Relaxed structures: Ti3AuN

In Ti3AuN, one N atom in 6 was replaced by C or P. All runs used one cell of 30 atoms, in which the atoms and the lattice relaxed.

Ti3AuN (Cmcm), relaxed in r2SCAN:
{"group": "Cmcm", "cell": {"a": 3.084, "b": 10.943, "c": 8.362}, "sites": [["Au", "4c", 0, 0.2525, 0.75], ["N", "4a", 0, 0, 0], ["Ti", "4c", 0, 0.0377, 0.25], ["Ti", "8f", 0, 0.3786, 0.0442]]}

Ti3AuN (Cmcm), relaxed in PBEsol:
{"group": "Cmcm", "cell": {"a": 3.057, "b": 10.869, "c": 8.315}, "sites": [["Au", "4c", 0, 0.2523, 0.75], ["N", "4a", 0, 0, 0], ["Ti", "4c", 0, 0.0373, 0.25], ["Ti", "8f", 0, 0.3787, 0.0435]]}

C substituting for N in Ti3AuN (Cmcm), 1 in 6, relaxed in r2SCAN:
{"group": "C2/m", "cell": {"a": 10.962, "b": 9.27, "c": 8.372, "beta": 90.02}, "sites": [["Au", "4i", 0.2476, 0.5, 0.7493], ["Au", "8j", 0.2474, 0.1661, 0.7493], ["C", "2a", 0, 0, 0], ["N", "2c", 0, 0, 0.5], ["N", "4g", 0, 0.3333, 0], ["N", "4h", 0, 0.3331, 0.5], ["Ti", "4i", 0.0385, 0, 0.7496], ["Ti", "4i", 0.121, 0.5, 0.4558], ["Ti", "4i", 0.1213, 0.5, 0.0452], ["Ti", "8j", 0.038, 0.334, 0.7501], ["Ti", "8j", 0.1214, 0.1669, 0.4557], ["Ti", "8j", 0.1229, 0.1681, 0.0455]]}

C substituting for N in Ti3AuN (Cmcm), 1 in 6, relaxed in PBEsol:
{"group": "C2/m", "cell": {"a": 10.886, "b": 9.189, "c": 8.326, "beta": 90.01}, "sites": [["Au", "4i", 0.2478, 0.5, 0.7494], ["Au", "8j", 0.2476, 0.166, 0.7492], ["C", "2a", 0, 0, 0], ["N", "2c", 0, 0, 0.5], ["N", "4g", 0, 0.3332, 0], ["N", "4h", 0, 0.3332, 0.5], ["Ti", "4i", 0.0381, 0, 0.7497], ["Ti", "4i", 0.1209, 0.5, 0.4567], ["Ti", "4i", 0.1211, 0.5, 0.0444], ["Ti", "8j", 0.0376, 0.3338, 0.7501], ["Ti", "8j", 0.1213, 0.1668, 0.4565], ["Ti", "8j", 0.123, 0.1682, 0.0447]]}

P substituting for N in Ti3AuN (Cmcm), 1 in 6, relaxed in r2SCAN:
{"group": "C2/m", "cell": {"a": 10.903, "b": 9.453, "c": 8.499, "beta": 90.37}, "sites": [["Au", "4i", 0.2494, 0, 0.7502], ["Au", "8j", 0.2461, 0.1611, 0.2545], ["N", "2c", 0, 0, 0.5], ["N", "4g", 0, 0.337, 0], ["N", "4h", 0, 0.3336, 0.5], ["P", "2a", 0, 0, 0], ["Ti", "4i", 0.04, 0, 0.2702], ["Ti", "4i", 0.1211, 0.5, 0.5424], ["Ti", "4i", 0.1214, 0.5, 0.9558], ["Ti", "8j", 0.04, 0.3378, 0.2538], ["Ti", "8j", 0.1221, 0.1701, 0.5448], ["Ti", "8j", 0.1306, 0.1876, 0.9497]]}

P substituting for N in Ti3AuN (Cmcm), 1 in 6, relaxed in PBEsol:
{"group": "C2/m", "cell": {"a": 10.809, "b": 9.373, "c": 8.459, "beta": 90.47}, "sites": [["Au", "4i", 0.2491, 0, 0.7511], ["Au", "8j", 0.2464, 0.1609, 0.2544], ["N", "2c", 0, 0, 0.5], ["N", "4g", 0, 0.3378, 0], ["N", "4h", 0, 0.3338, 0.5], ["P", "2a", 0, 0, 0], ["Ti", "4i", 0.0395, 0, 0.2702], ["Ti", "4i", 0.1215, 0.5, 0.5406], ["Ti", "4i", 0.1218, 0.5, 0.9566], ["Ti", "8j", 0.0392, 0.3367, 0.2537], ["Ti", "8j", 0.1222, 0.1699, 0.5439], ["Ti", "8j", 0.1307, 0.1879, 0.951]]}
